Computed properties of Cs2TaNbO6 (Amm2)

This crystal was built from K2TaNbO6 (Cm; itself made from KNbO3 by substitution) by replacing K by Cs.

How was it computed?
Structure relaxed by PBEsol in the program VASP. Also run on that structure: the hybrid HSE06 (VASP) and r2SCAN (VASP). Relaxed separately: the machine-learned potential MACE-MPA-0+D3(BJ).

Computing times, on virtual CPUs of a shared Intel Xeon server
Method | k-points | One run
PBEsol (VASP) | 7×7×4 | 3.9 min on 1 CPU
r2SCAN (VASP) | 7×7×4 | 4.7 min on 2 CPUs
HSE06 (VASP) | 4×4×2 | 6.1 min on 16 CPUs
MACE-MPA-0+D3(BJ) | n/a | under 1 s on 1 CPU
One run is the wall time to compute the 10-atom cell from scratch, at fixed geometry with those k-points, plus any analysis of its bands, orbitals and charges, which differs between methods. Semilocal runs correct the energies, forces and stresses of HSE06 (VASP) for a coarse k-mesh, and a single run's time leaves them out.

A machine-learned potential finds that this structure, once disturbed, distorts and gains at least 80 meV per atom. The HSE06 k-mesh is coarse, which can put its gap about 0.05 eV off.

What does the calculation predict?
Property | Method and value
Band gap (eV) | PBEsol gives 3.13, HSE06 gives 4.58, r2SCAN gives 3.58
Formation energy (eV/atom) | PBEsol gives −2.505, MACE-MPA-0+D3(BJ) gives −2.555
Volume per atom (Å³) | PBEsol gives 15.26, MACE-MPA-0+D3(BJ) gives 15.96
Mean static permittivity | PBEsol gives 14.4
Harmonic-mean electron mass (m_e) | PBEsol gives 0.831, r2SCAN gives 0.855
Harmonic-mean hole mass (m_e) | PBEsol gives 1.85, r2SCAN gives 1.86

In PBEsol the gap is indirect; the valence edge is mainly O p; the conduction edge is mainly Nb d and Ta d.

What is known of its stability?
At 0 K, PBEsol finds it unstable against strain.

Where are the atoms?
{"space_group": "Amm2 (No. 38)", "abc_angstrom": [7.885, 6.183, 6.258], "angles": [90, 90, 90], "sites": [["O", "4d", 0, 0.273, 0.2104], ["O", "4c", 0.2496, 0, 0.461], ["O", "4e", 0.5, 0.2748, 0.2078], ["Cs", "4c", 0.2502, 0, 0.994], ["Nb", "2b", 0.5, 0, 0.5213], ["Ta", "2a", 0, 0, 0.5194]]}